Relaxed structures: Ga2Al5P7

In Ga2Al5P7, a fraction x of the Al atoms was replaced by In. Every composition used one cell of 14 atoms with 5 of these sites, and the atoms and the lattice relaxed.

Ga2Al4InP7 (Cm), relaxed in PBEsol:
{"group": "Cm", "cell": {"a": 27.867, "b": 3.901, "c": 5.515, "beta": 101.38}, "sites": [["Al", "2a", 0.0689, 0, 0.0671], ["Al", "2a", 0.3569, 0, 0.3583], ["Al", "2a", 0.4284, 0.5, 0.9299], ["Al", "2a", 0.4973, 0, 0.4976], ["Ga", "2a", 0.2175, 0, 0.2169], ["Ga", "2a", 0.2881, 0.5, 0.7891], ["In", "2a", 0.1431, 0.5, 0.6428], ["P", "2a", 0.0664, 0.5, 0.823], ["P", "2a", 0.1432, 0, 0.3589], ["P", "2a", 0.2194, 0.5, 0.9774], ["P", "2a", 0.2867, 0, 0.5426], ["P", "2a", 0.358, 0.5, 0.112], ["P", "2a", 0.4272, 0, 0.6812], ["P", "2a", 0.4989, 0.5, 0.2531]]}

Ga2Al4InP7 (Cm), relaxed in r2SCAN:
{"group": "Cm", "cell": {"a": 27.935, "b": 3.908, "c": 5.529, "beta": 101.38}, "sites": [["Al", "2a", 0.0688, 0, 0.0668], ["Al", "2a", 0.357, 0, 0.3587], ["Al", "2a", 0.4284, 0.5, 0.93], ["Al", "2a", 0.4974, 0, 0.4977], ["Ga", "2a", 0.2175, 0, 0.2171], ["Ga", "2a", 0.2881, 0.5, 0.7895], ["In", "2a", 0.1431, 0.5, 0.6427], ["P", "2a", 0.0662, 0.5, 0.8232], ["P", "2a", 0.143, 0, 0.358], ["P", "2a", 0.2195, 0.5, 0.9775], ["P", "2a", 0.2869, 0, 0.5424], ["P", "2a", 0.3581, 0.5, 0.1124], ["P", "2a", 0.4273, 0, 0.6812], ["P", "2a", 0.4988, 0.5, 0.253]]}

Ga2Al2In3P7 (Imm2), relaxed in r2SCAN:
{"group": "Imm2", "cell": {"a": 3.989, "b": 27.948, "c": 5.658}, "sites": [["Al", "4d", 0, 0.0717, 0.0027], ["Ga", "4d", 0, 0.215, 0.9961], ["In", "2b", 0, 0.5, 0.0018], ["In", "4d", 0, 0.3542, 0.9993], ["P", "2a", 0, 0, 0.7762], ["P", "4d", 0, 0.143, 0.7746], ["P", "4d", 0, 0.2808, 0.7312], ["P", "4d", 0, 0.4274, 0.7321]]}

Ga2AlIn4P7 (Imm2), relaxed in PBEsol:
{"group": "Imm2", "cell": {"a": 4.02, "b": 28.21, "c": 5.685}, "sites": [["Al", "2b", 0, 0.5, 0.002], ["Ga", "4d", 0, 0.2173, 0.9961], ["In", "4d", 0, 0.0711, 0.001], ["In", "4d", 0, 0.3538, 0.9991], ["P", "2a", 0, 0, 0.7273], ["P", "4d", 0, 0.1477, 0.7676], ["P", "4d", 0, 0.2817, 0.7285], ["P", "4d", 0, 0.4309, 0.7681]]}

Ga2AlIn4P7 (Imm2), relaxed in r2SCAN:
{"group": "Imm2", "cell": {"a": 4.033, "b": 28.32, "c": 5.709}, "sites": [["Al", "2b", 0, 0.5, 0.998], ["Ga", "4d", 0, 0.2173, 0.0046], ["In", "4d", 0, 0.0711, 0.9987], ["In", "4d", 0, 0.3538, 0.0009], ["P", "2a", 0, 0, 0.2733], ["P", "4d", 0, 0.1477, 0.2321], ["P", "4d", 0, 0.2817, 0.2716], ["P", "4d", 0, 0.4311, 0.2314]]}

Ga2In5P7 (Imm2), relaxed in PBEsol:
{"group": "Imm2", "cell": {"a": 4.065, "b": 28.579, "c": 5.736}, "sites": [["Ga", "4d", 0, 0.2175, 0.0066], ["In", "2b", 0, 0.5, 0.9968], ["In", "4d", 0, 0.0743, 0.9977], ["In", "4d", 0, 0.3511, 0.0013], ["P", "2a", 0, 0, 0.2386], ["P", "4d", 0, 0.1491, 0.2374], ["P", "4d", 0, 0.2807, 0.2761], ["P", "4d", 0, 0.4259, 0.2383]]}

Ga2In5P7 (Imm2), relaxed in r2SCAN:
{"group": "Imm2", "cell": {"a": 4.08, "b": 28.709, "c": 5.76}, "sites": [["Ga", "4d", 0, 0.2175, 0.9925], ["In", "2b", 0, 0.5, 0.0035], ["In", "4d", 0, 0.0743, 0.0026], ["In", "4d", 0, 0.3511, 0.9987], ["P", "2a", 0, 0, 0.7617], ["P", "4d", 0, 0.1491, 0.7629], ["P", "4d", 0, 0.2807, 0.7238], ["P", "4d", 0, 0.426, 0.7619]]}
